Mn3NiF8 (P-42m)

The starting structure is that of MnF2 (P-42m), with 1/4 of the Mn replaced by Ni in one ordered arrangement.

Method
Structure relaxed by PBEsol in the program GPAW.

Computing times, on virtual CPUs of a shared server
Method | k-points | One run
PBEsol (GPAW) | 7×7×6 | 4.4 min on 8 CPUs
r2SCAN (VASP) | 7×7×6 | not given
One run is the wall time to compute the 12-atom cell from scratch, at fixed geometry with those k-points, plus any analysis of its bands, orbitals and charges, which differs between methods.

A machine-learned potential finds that this structure, once disturbed, distorts and gains at least 64 meV per atom. The formation energy's elemental references include antiferromagnetic fcc Mn. Bulk Mn3NiF8 was computed with one antiparallel order, which can lower its symmetry. At its relaxed geometry under PBEsol, the parallel order ends about 75 meV per magnetic atom higher, and no other order was tried.

Structure
The crystal is tetragonal (P-42m). Its primitive cell in fractional coordinates:
a, b, c = 5.14, 5.14, 5.194 Å; α, β, γ = 90°, 90°, 90°
F 0.3005 0.6995 0.7482
F 0.6995 0.3005 0.7482
F 0.7985 0.7985 0.7243
F 0.2015 0.2015 0.7243
F 0.6995 0.6995 0.2518
F 0.7985 0.2015 0.2757
F 0.2015 0.7985 0.2757
F 0.3005 0.3005 0.2518
Mn 0 0 0
Mn 0 0.5 0.5
Mn 0.5 0 0.5
Ni 0.5 0.5 0

Stability
The machine-learned potential PET-OMat-S relaxes the crystal into a higher symmetry, or very nearly so.

Properties
Band gap (eV): PBEsol gives 0.12
Formation energy (eV/atom): PBEsol gives −1.948
Spin moment per atom (μB): PBEsol gives 0.25
Volume per atom (Å³): PBEsol gives 11.44

The PBEsol gap is so narrow that the bands may be crossed or inverted. Local-orbital PBE in the program CP2K disagrees on the spin moment per atom, giving 0.41 μB.